Magnetic moments of Rb2Fe2ZnO4 (C2/c)

The starting structure is that of K2Zn3O4 (C2/c), with the Zn on one of its sites replaced by Fe, and K replaced by Rb.

VASP relaxed the atoms and the lattice in PBE+U, with PBE PAW potentials (O, Fe_pv, Zn, Rb_sv), a 520 eV cutoff, Gaussian smearing of 0.05 eV, U = 5.3 eV on Fe d and 4×4×4 k-points along the computed cell's own vectors. r2SCAN was run once at that geometry, with no U, from the same starting spins. The spins are collinear and spin–orbit coupling is left out, so no moment has an orbital part. An atom's moment is the part within a sphere round it, so the atoms' moments needn't add up to the cell's. In a test, such moments on V to Ni lay typically 0.2 to 0.4 μB from measured ordered moments. In a test, a search of spin orders like the one below ended with antiparallel spins for three in four known antiferromagnets, and with parallel ones for seven in eight ferromagnets.

Computing times, on virtual CPUs of a shared Intel Xeon server
Method | k-points | Work | Runs | Total CPU time
PBE+U (VASP) | 4×4×4 | 1 cell of 18 atoms, relaxed | 8 | 7.1 h
r2SCAN (VASP) | 4×4×4 | 1 cell of 18 atoms, fixed geometry | 1 | 2.1 h
A total includes any relaxation, mostly from another method's geometry, and further runs for band edges, spin states, other properties or references, whose cells and meshes can differ.

The PBE+U formation energy is against the pure elements, each relaxed by the same method but with no U on Fe. It includes the fitted corrections of Wang et al. (2021) that the Materials Project uses: −0.687 eV for each O and −2.256 eV for each Fe. In a test on known compounds, such values lay typically 0.05 eV per atom from measured enthalpies, and over 0.18 in one case of ten. It doesn't show whether the crystal is stable against other compounds.

Property | Method and value
Net spin moment of the 18-atom cell | PBE+U gives 0.00 μB, r2SCAN gives 0.01 μB
Formation energy | PBE+U gives −1.525 eV/atom
Volume | PBE+U gives 16.67 Å³ per atom

In PBE+U the state given has antiparallel spins that cancel, and a gap at the computed k-points. Its spins started with sizes of 5 μB on Fe. The crystal was first relaxed from a start with parallel spins, and two other patterns of signs were then tried at that geometry. The lower lay 26 meV per atom of Fe below the first state, so it was relaxed in its turn and is the one given. The first had parallel spins, with a net moment of 16.00 μB for this cell. An order that wasn't tried may lie lower. The relaxation kept the symmetry of the atoms and their starting spins. Any distortions of under 0.02 Å were then averaged out.

The crystal is monoclinic (C2/c). Its 18-atom cell in JSON:
{"lattice_angstrom": [[7.8004, -3.3786, 0.1395], [7.8004, 3.3786, 0.1395], [-1.2364, 0.0, 5.6701]], "species": ["O", "O", "O", "O", "O", "O", "O", "O", "Fe", "Fe", "Fe", "Fe", "Zn", "Zn", "Rb", "Rb", "Rb", "Rb"], "fractional": [[0.72, 0.4058, 0.0392], [0.5942, 0.28, 0.4608], [0.28, 0.5942, 0.9608], [0.4058, 0.72, 0.5392], [0.3767, 0.1329, 0.7075], [0.8671, 0.6233, 0.7925], [0.6233, 0.8671, 0.2925], [0.1329, 0.3767, 0.2075], [0.2021, 0.4113, 0.9004], [0.5887, 0.7979, 0.5996], [0.7979, 0.5887, 0.0996], [0.4113, 0.2021, 0.4004], [0.514, 0.486, 0.75], [0.486, 0.514, 0.25], [0.9802, 0.2522, 0.5049], [0.7478, 0.0198, 0.9951], [0.0198, 0.7478, 0.4951], [0.2522, 0.9802, 0.0049]]}

Spin moments in μB, in the same order of atoms:
PBE+U: 0.03 −0.03 0.03 −0.03 0.00 0.00 0.00 0.00 3.66 −3.66 3.66 −3.66 0.00 0.00 0.00 0.00 0.00 0.00
r2SCAN: −0.07 0.07 −0.07 0.07 0.01 −0.01 0.01 −0.01 −3.48 3.48 −3.48 3.48 0.00 0.00 0.00 0.00 0.00 0.00